Relaxed structures: WMoN2

The amount of O in WMoN2 was varied, by putting it in place of one N atom (next to 5 Mo and 1 W) in cells of 32 and 16 atoms. In each cell the atoms and the lattice relaxed.

O substituting for N (next to 5 Mo and 1 W) in WMoN2 (Pmn21), 6.25% O, relaxed in PBEsol (VASP):
32
Lattice="-5.6714 0 0 2.8357 -0.0002 4.9122 0 11.4384 -0.0004" pbc="T T T"
W -5.669 0.002 0.001
W -2.838 0.002 0.001
W -5.664 2.885 0.004
W -2.843 2.885 0.004
N -1.418 4.305 0.807
N -4.254 4.351 0.81
O -4.254 7.15 0.832
N -1.418 7.103 0.82
N -2.838 1.367 1.627
N 0.002 1.367 1.627
N -2.837 10.069 1.644
N 0.001 10.069 1.644
W -4.254 0.014 2.453
W -1.418 0.005 2.455
Mo -1.418 2.856 2.454
Mo 1.418 2.885 2.456
Mo -1.418 5.705 2.455
Mo 1.418 5.684 2.489
W -1.418 8.549 2.452
W 1.418 8.596 2.501
N -2.838 4.303 3.287
N 0.002 4.303 3.287
N -2.841 7.103 3.265
N 0.006 7.103 3.265
N -1.418 1.37 4.103
N 1.418 1.372 4.103
N -1.418 10.071 4.083
N 1.418 10.053 4.085
Mo 0.026 5.703 4.897
Mo 2.809 5.703 4.897
Mo 0.035 8.602 4.89
Mo 2.801 8.602 4.89

O substituting for N (next to 5 Mo and 1 W) in WMoN2 (Pmn21), 12.5% O, relaxed in PBEsol (VASP):
16
Lattice="-2.8294 0 0 0 0.0019 -4.912 0 -11.5035 0.0044" pbc="T T T"
W 0 -8.609 -4.886
N -1.415 -7.153 -4.098
O -1.415 -4.295 -4.085
N 0 -10.131 -3.285
N 0 -1.374 -3.27
W -1.415 -11.488 -2.459
Mo -1.415 -8.626 -2.463
Mo -1.415 -5.807 -2.411
W -1.415 -2.861 -2.408
N 0 -7.216 -1.616
N 0 -4.363 -1.647
N -1.415 -10.118 -0.806
N -1.415 -1.383 -0.835
W 0 -11.493 0.003
Mo 0 -5.799 -0.037
Mo 0 -2.802 -0.041
